Tetragonal RuCoSn8 from first principles

RuCoSn8 was derived from RuNiSn8 (I-4c2; itself made from IrSn4 by substitution) by replacing Ni by Co.

Method
Structure relaxed by PBEsol in the program Quantum ESPRESSO. Relaxed separately: the machine-learned potential SevenNet-0 and rev-vdW-DF2 (VASP).

Computing times, on virtual CPUs of a shared server
Method | k-points | One run
PBEsol (Quantum ESPRESSO) | 5×5×5 | 8 min on 16 CPUs
rev-vdW-DF2 (VASP) | 5×5×5 | not given
SevenNet-0 | n/a | under 1 s on 1 CPU
One run is the wall time to compute the 20-atom cell from scratch, at fixed geometry with those k-points, plus any analysis of its bands, orbitals and charges, which differs between methods.

The density of states is a broadened average over interpolated bands, and can be 20% or more from the value at the Fermi level itself. The properties listed below are for a state with no moment on Co.

Structure
data_RuCoSn8
_symmetry_space_group_name_H-M 'I-4c2'
_symmetry_Int_Tables_number 120
_cell_length_a 6.173
_cell_length_b 6.173
_cell_length_c 23.465
_cell_angle_alpha 90
_cell_angle_beta 90
_cell_angle_gamma 90
loop_
_atom_site_label
_atom_site_fract_x
_atom_site_fract_y
_atom_site_fract_z
Co1 0 0 0.25
Ru1 0 0.5 0
Sn1 0.2805 0.2204 0.1859
Sn2 0.3235 0.3237 0.0632

Stability
At 0 K, SevenNet-0 finds no imaginary vibration in a supercell of 80 atoms.

Properties
Method | Formation energy (eV/atom) | Volume per atom (Å³) | Bulk modulus (GPa) | Density of states within 0.4 eV of E_F (states/eV per atom)
PBEsol | −0.115 | 22.35 | n/a | 0.41
SevenNet-0 | −0.119 | 23.12 | 65 | n/a
rev-vdW-DF2 | −0.100 | 23.08 | n/a | 0.45

It has no band gap in PBEsol.